Crystal record: ScPtCuIn (F-43m)

This crystal was modelled from ScPtPdIn (F-43m) by replacing Pd by Cu.

Our DFT code relaxed the cell in r2SCAN, with our DFT code's soft PAW datasets, plane waves to 500 eV, Gaussian smearing of 0.1 eV. A copy was also relaxed with the hybrid HSE06 (our DFT code).

Computing times, on virtual CPUs of a shared AMD EPYC server
Method | k-points | One run
r2SCAN (our DFT code) | 10×10×10 | 30 s on 1 CPU
SCAN (VASP) | 10×10×10 | not given
HSE12 (our DFT code) | 8×8×8 | 46 s on 4 CPUs
HSE06 (our DFT code) | 8×8×8 | 44 s on 4 CPUs
One run is the wall time to compute the 4-atom cell from scratch, at fixed geometry with those k-points, plus any analysis of its bands, orbitals and charges, which differs between methods.

A machine-learned potential finds that this structure, once disturbed, distorts and gains at least 7 meV per atom. The plasma energy is the unscreened one, from the bands' slopes on the Fermi surface, which was sampled on a fine grid of its own, and not on the k-mesh. It is not the plasmon's energy, which is shifted by transitions between bands. Among metals that have been measured, Drude fits to optical data mostly come within 10% of such values for simple and noble metals. They are up to about 40% lower for transition metals and their compounds, and lower still for strongly correlated ones. Spin-orbit coupling can matter with Pt: in tests on metals with 5d elements, it lowered the plasma energy by 5% typically and 17% at most. The product ρλ of resistivity and mean free path follows from the Fermi surface alone, which was sampled on a fine grid of its own, and not on the k-mesh. It assumes one mean free path λ for all electrons, and gives neither ρ nor λ by itself. The smaller it is, the less resistivity a thin film's or wire's surfaces add. As a guide to real films it is rough: among metals that have been measured, fits to resistivity against thickness match it for some, and are larger for most, at times tenfold. Spin-orbit coupling can matter with Pt: in tests on W and Pt, it raised ρλ by 10 to 25%. HSE06 tends to make a metal's bands too wide and its moments too large, so a GGA is often nearer to measurement.

data_ScPtCuIn
_symmetry_space_group_name_H-M 'F-43m'
_symmetry_Int_Tables_number 216
_cell_length_a 6.471
_cell_length_b 6.471
_cell_length_c 6.471
_cell_angle_alpha 90
_cell_angle_beta 90
_cell_angle_gamma 90
loop_
_atom_site_label
_atom_site_fract_x
_atom_site_fract_y
_atom_site_fract_z
Sc1 0 0 0
Cu1 0.25 0.25 0.25
In1 0 0 0.5
Pt1 0.25 0.25 0.75

At 0 K, r2SCAN finds no imaginary vibration at the zone centre.

Method | Formation energy (eV/atom) | Volume per atom (Å³) | Drude plasma energy (mean over directions), in eV | Resistivity times mean free path, ρλ (mean over directions), in 10⁻¹⁶ Ω m²
r2SCAN | −0.726 | 16.94 | 5.26 | 11.3
HSE06 | −0.792 | 17.08 | n/a | n/a

It has no band gap in r2SCAN, and the states at the Fermi level are mainly Sc d and In p. It has none in HSE12 or HSE06 either.